Relaxed structures: Ga2SbAs

The Sb and As atoms of Ga2SbAs were arranged in different patterns on the sites that they share. All patterns used one cell of 16 atoms with 8 of these sites, and the atoms and the lattice relaxed.

Ga2SbAs (Cm), relaxed in r2SCAN (VASP):
{"group": "Cm", "cell": {"a": 7.211, "b": 4.162, "c": 6.877, "beta": 90.03}, "sites": [["As", "2a", 0.1663, 0.5, 0.1263], ["Ga", "2a", 0.167, 0.5, 0.485], ["Ga", "2a", 0.3329, 0, 0.0139], ["Sb", "2a", 0.3338, 0, 0.627]]}

Ga2SbAs (Cm), relaxed in PBEsol (VASP):
{"group": "Cm", "cell": {"a": 7.192, "b": 4.152, "c": 6.854, "beta": 90.0}, "sites": [["As", "2a", 0.1666, 0.5, 0.1257], ["Ga", "2a", 0.1667, 0.5, 0.4848], ["Ga", "2a", 0.3333, 0, 0.0144], ["Sb", "2a", 0.3334, 0, 0.6274]]}

Ga2SbAs (P1), Cm order with 58% unlike pairs, relaxed in r2SCAN (VASP):
16
Lattice="-2.0809 -3.5939 -6.8591 2.0812 3.6132 -6.8693 8.3242 0 -0.0001" pbc="T T T"
Sb 2.083 1.236 -11.214
Sb 6.245 1.236 -11.214
Ga 2.08 -1.246 -10.282
Ga 6.242 -1.246 -10.282
As 2.081 -1.18 -7.769
As 6.244 -1.18 -7.769
Sb 4.161 2.387 -7.691
Sb 8.323 2.387 -7.691
Ga 0.001 -2.299 -6.967
Ga 4.163 -2.299 -6.967
Ga 2.08 1.103 -6.762
Ga 6.242 1.103 -6.762
As 2.08 1.198 -4.251
As 6.242 1.198 -4.252
Ga 2.083 -1.116 -3.44
Ga 6.245 -1.116 -3.44

Ga2SbAs (P1), Cm order with 58% unlike pairs, relaxed in PBEsol (VASP):
16
Lattice="-2.0759 -3.5837 -6.8381 2.0759 3.6065 -6.8501 8.3035 0 0" pbc="T T T"
Sb 2.075 1.235 -11.185
Sb 6.227 1.235 -11.185
Ga 2.077 -1.24 -10.255
Ga 6.228 -1.24 -10.255
As 2.076 -1.173 -7.749
As 6.228 -1.173 -7.749
Sb 4.151 2.382 -7.665
Sb 8.303 2.382 -7.665
Ga 0.001 -2.289 -6.952
Ga 4.152 -2.289 -6.952
Ga 2.075 1.101 -6.738
Ga 6.227 1.101 -6.738
As 2.076 1.196 -4.236
As 6.228 1.196 -4.236
Ga 2.075 -1.116 -3.426
Ga 6.227 -1.116 -3.426

Ga2SbAs (Cm), Cm order with 54% unlike pairs, relaxed in r2SCAN (VASP):
{"group": "Cm", "cell": {"a": 13.728, "b": 8.321, "c": 9.953, "beta": 133.56}, "sites": [["As", "2a", 0.0232, 0.5, 0.1663], ["As", "2a", 0.0988, 0.5, 0.8275], ["As", "4b", 0.2726, 0.2522, 0.6696], ["Ga", "2a", 0.317, 0.5, 0.1503], ["Ga", "2a", 0.3425, 0, 0.1669], ["Ga", "2a", 0.41, 0.5, 0.8222], ["Ga", "2a", 0.416, 0, 0.831], ["Ga", "4b", 0.0934, 0.2601, 0.6734], ["Ga", "4b", 0.1638, 0.2569, 0.3412], ["Sb", "2a", 0.0136, 0, 0.1632], ["Sb", "2a", 0.107, 0, 0.8321], ["Sb", "4b", 0.3538, 0.2482, 0.3361]]}

Ga2SbAs (Cm), Cm order with 54% unlike pairs, relaxed in PBEsol (VASP):
{"group": "Cm", "cell": {"a": 13.685, "b": 8.3, "c": 9.924, "beta": 133.54}, "sites": [["As", "2a", 0.4017, 0.5, 0.1731], ["As", "2a", 0.4763, 0.5, 0.8339], ["As", "4b", 0.2271, 0.2521, 0.3301], ["Ga", "2a", 0.0842, 0, 0.1691], ["Ga", "2a", 0.0898, 0.5, 0.1779], ["Ga", "2a", 0.1571, 0, 0.8331], ["Ga", "2a", 0.1837, 0.5, 0.85], ["Ga", "4b", 0.3363, 0.2566, 0.6587], ["Ga", "4b", 0.4064, 0.2602, 0.3265], ["Sb", "2a", 0.3929, 0, 0.168], ["Sb", "2a", 0.4869, 0, 0.8371], ["Sb", "4b", 0.1461, 0.248, 0.6636]]}

Ga2SbAs (Pmn21), relaxed in r2SCAN (VASP):
{"group": "Pmn2_1", "cell": {"a": 4.16, "b": 7.212, "c": 6.85}, "sites": [["As", "2a", 0, 0.0747, 0.6218], ["Ga", "2a", 0, 0.072, 0.9872], ["Ga", "2a", 0, 0.3988, 0.5133], ["Sb", "2a", 0, 0.4132, 0.1299]]}

Ga2SbAs (Pmn21), relaxed in PBEsol (VASP):
{"group": "Pmn2_1", "cell": {"a": 4.15, "b": 7.198, "c": 6.829}, "sites": [["As", "2a", 0, 0.0741, 0.6216], ["Ga", "2a", 0, 0.0717, 0.9868], ["Ga", "2a", 0, 0.3985, 0.5139], ["Sb", "2a", 0, 0.4127, 0.1299]]}
